Crystal record: InCrO2 (R-3m)

The starting structure is a calculated one from the Alexandria database (agm002775068).

The geometry is from r2SCAN (our DFT code, 500 eV cutoff) under symmetry constraints. Values from PBEsol (our DFT code) and the machine-learned potential SevenNet-l3i5 follow a separate relaxation.

Computing times, on virtual CPUs of a shared AMD EPYC server
Method | k-points | One run
r2SCAN (our DFT code) | 14×14×14 | 1.7 min on 1 CPU
r2SCAN (VASP) | 14×14×14 | not given
PBEsol (our DFT code) | 14×14×14 | 56 s on 1 CPU
MVS (VASP) | 14×14×14 | not given
r2SCAN (our DFT code, second run) | 14×14×14 | 88 s on 2 CPUs
HSE06 (our DFT code) | 13×13×13 | 34 s on 16 CPUs
SevenNet-l3i5 | n/a | under 1 s on 1 CPU
PBEsol+DMFT (w2dynamics) | 14×14×14 | not given
One run is the wall time to compute the 4-atom cell from scratch, at fixed geometry with those k-points, plus any analysis of its bands, orbitals and charges, which differs between methods. DMFT's k-points and times are for primitive cells, which can have fewer atoms, and one run covers its bands and all the iterations of its loop.

r2SCAN often misses the gap of magnetic compounds like this one. The Fermi velocity is from interpolated bands, which at times puts it 10 to 20% too low. The density of states is a broadened average over interpolated bands, and can be 20% or more from the value at the Fermi level itself. Bulk InCrO2 was computed with parallel spins. At its relaxed geometry under PBEsol, the lower of two antiparallel starts ends within 15 meV per magnetic atom, so the true order is left open.

The crystal is trigonal (R-3m). Its primitive cell in POSCAR format:
InCrO2
1.0
1.4998 2.5977 0
-1.4998 2.5977 0
0 -1.7318 6.4993
O Cr In
2 1 1
Direct
0.1154 0.1154 0.3463
0.8846 0.8846 0.6537
0.5 0.5 0.5
0 0 0

Property | r2SCAN | PBEsol | SevenNet-l3i5
Formation energy (eV/atom) | −1.876 | −1.540 | n/a
Spin moment per atom (μB) | 0.75 | 0.72 | n/a
Volume per atom (Å³) | 12.66 | 12.60 | 13.64
Bulk modulus (GPa) | n/a | 135 | 109
Density of states at E_F (states/eV per atom) | 0.02 | 0.32 | n/a
Shear modulus (GPa) | n/a | 58 | 49
Debye temperature from elasticity (K) | n/a | 426 | 396
Highest phonon at Γ (cm⁻¹) | n/a | 507 | 517
Mean Fermi velocity (10⁵ m/s) | n/a | 2.5 | n/a

It has no band gap in r2SCAN. With 18×18×18 k-points in place of 14×14×14, r2SCAN gives a density of states at E_F of 0.05 states/eV per atom. Dynamical mean-field theory (PBEsol+DMFT in w2dynamics; U = 5.7 eV and J = 0.7 eV on Cr d; a static U of 8 eV on O p) describes the paramagnet at 600 K. Such results depend on U and J, and some true Mott insulators stay metals. The paramagnet is a semimetal, or has a gap too narrow to survive at this temperature. It has unscreened d moments of up to 2.9 μB.

At 0 K, PBEsol finds no imaginary vibration at the zone centre, though SevenNet-l3i5 finds it unstable, with imaginary vibration in a supercell of 16 atoms (down to 62i cm⁻¹).